Co2AgSi4 (R-3m)

Co2AgSi4 was modelled from Co2AgSn4 (R-3m) by replacing Sn by Si.

The geometry is from r2SCAN (our DFT code, 500 eV cutoff) under symmetry constraints. Values from PBEsol (our DFT code), the machine-learned potential PET-OMat-S and LDA (VASP) follow a separate relaxation.

Computing times, on virtual CPUs of a shared AMD EPYC server
Method | k-points | One run
r2SCAN (our DFT code) | 12×12×12 | 89 s on 1 CPU
PBEsol (our DFT code) | 12×12×12 | 49 s on 1 CPU
LDA (VASP) | 12×12×12 | not given
OFR2 (VASP) | 12×12×12 | not given
LAK (VASP) | 12×12×12 | not given
PET-OMat-S | n/a | under 1 s on 1 CPU
PBEsol+DMFT (w2dynamics) | 10×10×10 | not given
One run is the wall time to compute the 7-atom cell from scratch, at fixed geometry with those k-points, plus any analysis of its bands, orbitals and charges, which differs between methods. DMFT's k-points and times are for primitive cells, which can have fewer atoms, and one run covers its bands and all the iterations of its loop.

The properties listed below are for a state with no moment on Co. The density of states is a broadened average over interpolated bands, and can be 20% or more from the value at the Fermi level itself.

data_Co2AgSi4
_symmetry_space_group_name_H-M 'R-3m'
_symmetry_Int_Tables_number 166
_cell_length_a 3.71
_cell_length_b 3.71
_cell_length_c 24.873
_cell_angle_alpha 90
_cell_angle_beta 90
_cell_angle_gamma 120
loop_
_atom_site_label
_atom_site_fract_x
_atom_site_fract_y
_atom_site_fract_z
Co1 0 0 0.1039
Ag1 0 0 0
Si1 0 0 0.1962
Si2 0 0 0.4082

Property | r2SCAN | PBEsol | PET-OMat-S | LDA
Formation energy (eV/atom) | −0.218 | −0.375 | −0.277 | −0.405
Volume per atom (Å³) | 14.12 | 13.87 | 14.44 | 13.60
Bulk modulus (GPa) | 129 | 138 | 118 | n/a
Density of states at E_F (states/eV per atom) | 0.37 | 0.39 | n/a | 0.38
Shear modulus (GPa) | 46 | 51 | 32 | n/a
Debye temperature from elasticity (K) | 393 | 413 | 333 | n/a
Highest phonon at Γ (cm⁻¹) | n/a | 381 | 360 | n/a

It has no band gap in r2SCAN, and the states at the Fermi level are mainly Si p and Co d. Dynamical mean-field theory (PBEsol+DMFT in w2dynamics; U = 7.3 eV and J = 0.88 eV on Co d) describes the paramagnet at 600 K. Such results depend on U and J. The paramagnet is a Fermi liquid. It has a mass enhancement of 1.1 and no large unscreened d moment.

At 0 K, PBEsol finds no imaginary vibration at the zone centre.